Cs4GaBr5 (I4)

This crystal was modelled from K4GaBr5 (I4) by replacing K by Cs.

Method
Structure relaxed by HSE06 in our DFT code. Also run on that structure: PBEsol+SOC (GPAW). Relaxed separately: r2SCAN (our DFT code) and the machine-learned potential PET-OMat-S.

Computing times, on virtual CPUs of a shared AMD EPYC server
Method | k-points | One run
HSE06 (our DFT code) | 5×5×5 | 53 s on 8 CPUs
r2SCAN (our DFT code) | 5×5×5 | 1.7 min on 1 CPU
PBEsol+SOC (GPAW) | 5×5×5 | not given
LAK (VASP) | 5×5×5 | not given
TASK (VASP) | 5×5×5 | not given
r2SCAN0 (our DFT code) | 3×3×3 | 90 s on 2 CPUs
PET-OMat-S | n/a | under 1 s on 1 CPU
One run is the wall time to compute the 10-atom cell from scratch, at fixed geometry with those k-points, plus any analysis of its bands, orbitals and charges, which differs between methods. Semilocal runs correct the energies, forces and stresses of r2SCAN0 (our DFT code) for a coarse k-mesh, and a single run's time leaves them out.

The formation energy's elemental references include the Br2 molecule.

Properties
Method | Band gap (eV) | Formation energy (eV/atom) | Volume per atom (Å³) | Highest TO phonon at Γ (cm⁻¹)
HSE06 | 4.65 | −1.683 | 46.61 | 129
r2SCAN | 4.08 | −1.800 | 45.51 | 143
PBEsol+SOC | 3.73 | n/a | n/a | n/a
PET-OMat-S | n/a | −1.654 | 47.34 | 125

In HSE06 the gap is nearly direct.

Stability
At 0 K, HSE06 finds a vibration that is very soft or unstable, though PBEsol in our DFT code finds no imaginary vibration at the zone centre.

Structure
The crystal is tetragonal, I4 (No. 79), with a = 11.297 Å, c = 7.304 Å. Its sites are Cs 8c (0.4028, 0.2018, 0.495); Ga 2a (0, 0, 0.478); Br 2a (0, 0, 0.104), 8c (0.0931, 0.2835, 0.494). Cs has 6 Br at 3.59 to 3.75 Å; Ga has 5 Br at 2.73 to 3.37 Å.